Relaxed structures: MoSSe

In MoSSe, one Se atom in 8 was replaced by Cl, As or Br. All runs used one cell of 24 atoms, in which the atoms and the lattice relaxed.

MoSSe (Pnnm), relaxed in r2SCAN+D3(BJ):
{"group": "Pnnm", "cell": {"a": 5.589, "b": 12.75, "c": 3.234}, "sites": [["Mo", "4g", 0.1546, 0.2499, 0], ["S", "4g", 0.1781, 0.6317, 0], ["Se", "4g", 0.1798, 0.8837, 0]]}

MoSSe (Pnnm), relaxed in r2SCAN+D3(BJ)-ATM:
{"group": "Pnnm", "cell": {"a": 5.597, "b": 12.893, "c": 3.239}, "sites": [["Mo", "4g", 0.1542, 0.25, 0], ["S", "4g", 0.1786, 0.6331, 0], ["Se", "4g", 0.1801, 0.8822, 0]]}

Cl substituting for Se in MoSSe (Pnnm), 1 in 8, relaxed in r2SCAN+D3(BJ):
24
Lattice="-5.5818 -0.0067 -3.2353 5.5818 0.0067 -3.2353 -0.015 -12.6941 0" pbc="T T T"
S 1.791 -11.032 -4.856
Mo -1.938 -9.532 -4.891
Se -1.792 -4.87 -4.853
Mo 1.92 -3.163 -4.852
S -1.805 -1.655 -4.852
Se 1.784 -7.827 -4.844
Se 4.577 -11.25 -3.235
Cl -1 -11.214 -3.235
Mo -4.743 -9.536 -3.235
Mo 0.877 -9.533 -3.235
S -1.014 -8.046 -3.235
S 4.562 -8.004 -3.235
S -4.593 -4.678 -3.235
S 0.989 -4.672 -3.235
Mo -0.87 -3.164 -3.235
Mo 4.711 -3.155 -3.235
Se -4.587 -1.466 -3.235
Se 0.992 -1.456 -3.235
S 1.791 -11.032 -1.615
Mo -1.938 -9.532 -1.579
Se 1.784 -7.827 -1.627
Se -1.792 -4.87 -1.618
Mo 1.92 -3.163 -1.618
S -1.805 -1.655 -1.619

Cl substituting for Se in MoSSe (Pnnm), 1 in 8, relaxed in rVV10:
24
Lattice="-5.662 -0.0074 -3.2802 5.662 0.0074 -3.2802 -0.0169 -12.7958 0" pbc="T T T"
S 1.806 -11.134 -4.925
Mo -1.979 -9.607 -4.94
Se 1.8 -7.862 -4.91
Se -1.809 -4.933 -4.92
Mo 1.956 -3.188 -4.921
S -1.824 -1.659 -4.919
Se 4.632 -11.356 -3.28
Cl -1.023 -11.341 -3.28
Mo -4.814 -9.611 -3.28
Mo 0.875 -9.608 -3.28
S -1.032 -8.093 -3.28
S 4.614 -8.066 -3.28
S -4.651 -4.727 -3.28
S 1.011 -4.717 -3.28
Mo -0.875 -3.188 -3.28
Mo 4.788 -3.18 -3.28
Se -4.644 -1.454 -3.28
Se 1.015 -1.445 -3.28
Se 1.8 -7.862 -1.65
S 1.806 -11.134 -1.635
Mo -1.979 -9.607 -1.62
Se -1.809 -4.933 -1.641
Mo 1.956 -3.188 -1.64
S -1.824 -1.659 -1.641

Cl substituting for Se in MoSSe (Pnnm), 1 in 8, relaxed in r2SCAN+D3(BJ)-ATM:
24
Lattice="-5.5888 -0.0054 -3.2432 5.5888 0.0054 -3.2432 -0.012 -12.8409 0" pbc="T T T"
S 1.795 -11.136 -4.867
Mo -1.932 -9.642 -4.913
Se 1.789 -7.94 -4.856
Se -1.795 -4.907 -4.865
Mo 1.923 -3.199 -4.864
S -1.806 -1.693 -4.863
Se 4.585 -11.369 -3.243
Cl -0.998 -11.323 -3.243
Mo -4.754 -9.644 -3.243
Mo 0.878 -9.643 -3.243
S -1.018 -8.16 -3.243
S 4.569 -8.11 -3.243
S -4.597 -4.713 -3.243
S 0.991 -4.707 -3.243
Mo -0.87 -3.201 -3.243
Mo 4.718 -3.194 -3.243
Se -4.592 -1.501 -3.243
Se 0.994 -1.493 -3.243
S 1.795 -11.136 -1.619
Mo -1.932 -9.642 -1.574
Se 1.789 -7.94 -1.63
Se -1.795 -4.907 -1.622
Mo 1.923 -3.199 -1.622
S -1.806 -1.693 -1.623

As substituting for Se in MoSSe (Pnnm), 1 in 8, relaxed in r2SCAN+D3(BJ):
24
Lattice="-5.6101 0.0012 -3.2444 5.6101 -0.0012 -3.2444 0.0027 -12.5219 0" pbc="T T T"
S 1.802 -10.912 -4.864
Mo -1.943 -9.422 -4.863
Se 1.785 -7.723 -4.879
Se -1.791 -4.802 -4.869
Mo 1.945 -3.097 -4.866
S -1.796 -1.6 -4.859
As -1.004 -11.116 -3.244
Se 4.597 -11.117 -3.244
Mo -4.745 -9.434 -3.244
Mo 0.863 -9.424 -3.244
S -1.005 -7.927 -3.244
S 4.62 -7.931 -3.244
S -4.606 -4.597 -3.244
S 1.008 -4.603 -3.244
Mo -0.861 -3.104 -3.244
Mo 4.748 -3.095 -3.244
Se -4.593 -1.401 -3.244
Se 1.006 -1.4 -3.244
S 1.802 -10.912 -1.625
Mo -1.943 -9.422 -1.626
Se 1.785 -7.723 -1.61
Se -1.791 -4.802 -1.62
Mo 1.945 -3.097 -1.623
S -1.796 -1.6 -1.629

As substituting for Se in MoSSe (Pnnm), 1 in 8, relaxed in rVV10:
24
Lattice="-5.6956 0.0047 -3.2948 5.6956 -0.0047 -3.2948 0.0107 -12.6605 0" pbc="T T T"
Se 1.811 -7.785 -4.954
S 1.826 -11.028 -4.94
Mo -1.974 -9.516 -4.938
Se -1.809 -4.878 -4.945
Mo 1.985 -3.141 -4.942
S -1.813 -1.622 -4.935
As -1.023 -11.252 -3.295
Se 4.664 -11.251 -3.295
Mo -4.82 -9.528 -3.295
Mo 0.874 -9.522 -3.295
S -1.021 -8.004 -3.295
S 4.689 -8.011 -3.295
S -4.667 -4.655 -3.295
S 1.032 -4.665 -3.295
Mo -0.864 -3.145 -3.295
Mo 4.83 -3.14 -3.295
Se -4.652 -1.404 -3.295
Se 1.033 -1.407 -3.295
Mo -1.974 -9.516 -1.651
S -1.813 -1.622 -1.655
S 1.826 -11.028 -1.65
Se 1.811 -7.785 -1.635
Se -1.809 -4.878 -1.645
Mo 1.985 -3.141 -1.648

As substituting for Se in MoSSe (Pnnm), 1 in 8, relaxed in r2SCAN+D3(BJ)-ATM:
24
Lattice="-5.6195 0.0013 -3.2496 5.6195 -0.0013 -3.2496 0.0029 -12.6357 0" pbc="T T T"
S 1.81 -10.999 -4.872
Mo -1.94 -9.51 -4.871
Se 1.794 -7.811 -4.887
Se -1.8 -4.828 -4.877
Mo 1.943 -3.123 -4.874
S -1.805 -1.627 -4.868
As -1 -11.204 -3.25
Se 4.611 -11.205 -3.25
Mo -4.747 -9.522 -3.25
Mo 0.87 -9.512 -3.25
S -1.001 -8.016 -3.25
S 4.633 -8.021 -3.25
S -4.619 -4.622 -3.25
S 1.004 -4.628 -3.25
Mo -0.868 -3.129 -3.25
Mo 4.75 -3.122 -3.25
Se -4.607 -1.426 -3.25
Se 1.002 -1.426 -3.25
S 1.81 -10.999 -1.628
Mo -1.94 -9.51 -1.629
Se 1.794 -7.811 -1.612
Se -1.8 -4.828 -1.623
Mo 1.943 -3.123 -1.625
S -1.805 -1.627 -1.631

Br substituting for Se in MoSSe (Pnnm), 1 in 8, spin-polarized, relaxed in r2SCAN+D3(BJ):
24
Lattice="-5.588 0.0058 -3.239 5.588 -0.0058 -3.239 0.0129 -12.7613 0" pbc="T T T"
S 1.794 -11.061 -4.862
Mo -1.942 -9.548 -4.885
Se -1.775 -4.896 -4.857
Mo 1.944 -3.197 -4.86
S -1.782 -1.684 -4.859
Se 1.793 -7.847 -4.849
Br -0.991 -11.413 -3.239
Se 4.582 -11.276 -3.239
Mo 0.883 -9.56 -3.239
Mo -4.735 -9.548 -3.239
S -1.003 -8.076 -3.239
S 4.576 -8.041 -3.239
S -4.579 -4.698 -3.239
S 1.009 -4.702 -3.239
Mo -0.847 -3.19 -3.239
Mo 4.74 -3.197 -3.239
Se -4.568 -1.481 -3.239
Se 1.025 -1.49 -3.239
S 1.794 -11.061 -1.616
Mo -1.942 -9.548 -1.593
Se 1.793 -7.847 -1.629
Se -1.775 -4.896 -1.621
Mo 1.944 -3.197 -1.618
S -1.782 -1.684 -1.619

Br substituting for Se in MoSSe (Pnnm), 1 in 8, spin-polarized, relaxed in rVV10:
24
Lattice="-5.6718 0.0066 -3.2882 5.6718 -0.0066 -3.2882 0.0149 -12.8695 0" pbc="T T T"
Mo -1.98 -9.627 -4.954
S 1.811 -11.162 -4.936
Se 1.811 -7.892 -4.923
Se -1.79 -4.958 -4.931
Mo 1.984 -3.225 -4.934
S -1.798 -1.691 -4.934
Br -1.022 -11.542 -3.288
Se 4.642 -11.39 -3.288
Mo -4.813 -9.627 -3.288
Mo 0.887 -9.637 -3.288
S -1.024 -8.134 -3.288
S 4.634 -8.105 -3.288
S -4.637 -4.746 -3.288
S 1.035 -4.749 -3.288
Mo -0.85 -3.216 -3.288
Mo 4.823 -3.225 -3.288
Se -4.624 -1.471 -3.288
Se 1.052 -1.481 -3.288
Se 1.811 -7.892 -1.654
S 1.811 -11.162 -1.641
Mo -1.98 -9.627 -1.623
Se -1.79 -4.958 -1.646
Mo 1.984 -3.225 -1.642
S -1.798 -1.691 -1.643
